Crystal record: PdZnO2 (R-3m)

PdZnO2 was derived from PdCoO2 (R-3m) by replacing Co by Zn.

The geometry is from r2SCAN (VASP, 520 eV cutoff) under symmetry constraints. Single-point runs followed with the hybrid HSE06 (VASP) and RPA@r2SCAN (VASP). Values from PBEsol (VASP) follow a separate relaxation.

Computing times, on virtual CPUs of a shared Intel Xeon server
Method | k-points | One run
r2SCAN (VASP) | 15×15×15 | not given
r2SCAN (GPAW) | 15×15×15 | 44 min on 8 CPUs
PBEsol (VASP) | 15×15×15 | not given
HSE06 (VASP) | 12×12×12 | not given
RPA@r2SCAN (VASP) | n/a | not given
PBEsol+DMFT (w2dynamics) | 18×18×18 | not given
One run is the wall time to compute the 4-atom cell from scratch, at fixed geometry with those k-points, plus any analysis of its bands, orbitals and charges, which differs between methods. HSE06 (VASP) takes its exact exchange from every second k-point along each axis. The RPA's time for a cell covers about twenty starts of its program, on the primitive cell and several k-meshes, which count as one run. DMFT's k-points and times are for primitive cells, which can have fewer atoms, and one run covers its bands and all the iterations of its loop.

The RPA's numerical error is about 5 meV per atom in a crystal with a clear gap and 15 in one without (40 in a magnetic metal), or at times three times that, so it doesn't resolve smaller differences. The Fermi velocity is from interpolated bands, which at times puts it 10 to 20% too low. HSE06 tends to make a metal's bands too wide and its moments too large, so a GGA is often nearer to measurement. The density of states is a broadened average over interpolated bands, and can be 20% or more from the value at the Fermi level itself.

Property | Method and value
Formation energy (eV/atom) | r2SCAN gives −0.910, PBEsol gives −0.808, RPA@r2SCAN gives −0.788
Volume per atom (Å³) | r2SCAN gives 11.55, PBEsol gives 11.41
Density of states at E_F (states/eV per atom) | r2SCAN gives 0.66, HSE06 gives 0.42, PBEsol gives 0.67
Mean Fermi velocity (10⁵ m/s) | r2SCAN gives 3.8, HSE06 gives 6.2, PBEsol gives 3.8

It has no band gap in r2SCAN, and the states at the Fermi level are mainly Pd d and O p. It has none in HSE06 either. Dynamical mean-field theory (PBEsol+DMFT in w2dynamics; U = 5.2 eV and J = 0.7 eV on Pd d; a static U of 8 eV on O p) describes the paramagnet at 600 K. Such results depend on U and J, and some true Mott insulators stay metals. The paramagnet is a Fermi liquid. It has a mass enhancement of 1.1 and no large unscreened d moment.

At 0 K, the machine-learned potential PET-OMat-S finds no imaginary vibration in a supercell of 16 atoms.

The crystal is trigonal (R-3m). Its primitive cell in POSCAR format:
PdZnO2
1.0
1.4847 2.5716 0
-1.4847 2.5716 0
0 -1.7144 6.0479
O Zn Pd
2 1 1
Direct
0.3938 0.3938 0.1814
0.6062 0.6062 0.8186
0 0 0
0.5 0.5 0.5